Monoclinic HfZrSn2O8 from first principles

This crystal was modelled from HfZrTi2O8 (P2; itself made from ZrTiO4 by substitution) by replacing Ti by Sn.

How was it computed?
Structure relaxed by r2SCAN in the program VASP. Also run on that structure: TPSS (VASP). Relaxed separately: PBEsol (VASP) and the machine-learned potential MACE-MPA-0.

Computing times, on virtual CPUs of a shared server
Method | k-points | One run
r2SCAN (VASP) | 7×6×7 | not given
r2SCAN (GPAW) | 7×6×7 | 9.1 min on 8 CPUs
PBEsol (VASP) | 7×6×7 | not given
TPSS (VASP) | 7×6×7 | not given
MACE-MPA-0 | n/a | under 1 s on 1 CPU
One run is the wall time to compute the 12-atom cell from scratch, at fixed geometry with those k-points, plus any analysis of its bands, orbitals and charges, which differs between methods.

Where are the atoms?
data_HfZrSn2O8
_symmetry_space_group_name_H-M 'P2'
_symmetry_Int_Tables_number 3
_cell_length_a 4.882
_cell_length_b 5.718
_cell_length_c 5.203
_cell_angle_alpha 90
_cell_angle_beta 90.47
_cell_angle_gamma 90
loop_
_atom_site_label
_atom_site_fract_x
_atom_site_fract_y
_atom_site_fract_z
O1 0.2682 0.8533 0.1745
O2 0.2338 0.1494 0.6761
O3 0.2769 0.6478 0.6708
O4 0.2183 0.3524 0.1764
Sn1 0 0.0729 0
Sn2 0.5 0.9274 0.5
Zr1 0.5 0.5617 0
Hf1 0 0.4322 0.5

Hf has 6 O at 2.03 to 2.18 Å; Zr has 6 O at 2.05 to 2.21 Å; Sn has 6 O at 2.02 to 2.13 Å.

What does the calculation predict?
Band gap (eV): r2SCAN gives 3.82, PBEsol gives 3.05, TPSS gives 3.28
Formation energy (eV/atom): r2SCAN gives −2.842, PBEsol gives −2.656, MACE-MPA-0 gives −2.677
Volume per atom (Å³): r2SCAN gives 12.10, PBEsol gives 12.02, MACE-MPA-0 gives 12.49
Bulk modulus (GPa): MACE-MPA-0 gives 154
Harmonic-mean electron mass (m_e): r2SCAN gives 0.425, PBEsol gives 0.396, TPSS gives 0.395

In r2SCAN the gap is nearly direct; the valence edge is mainly O p; the conduction edge is mainly Sn s and O s.

What is known of its stability?
At 0 K, MACE-MPA-0 finds no imaginary vibration in a supercell of 48 atoms.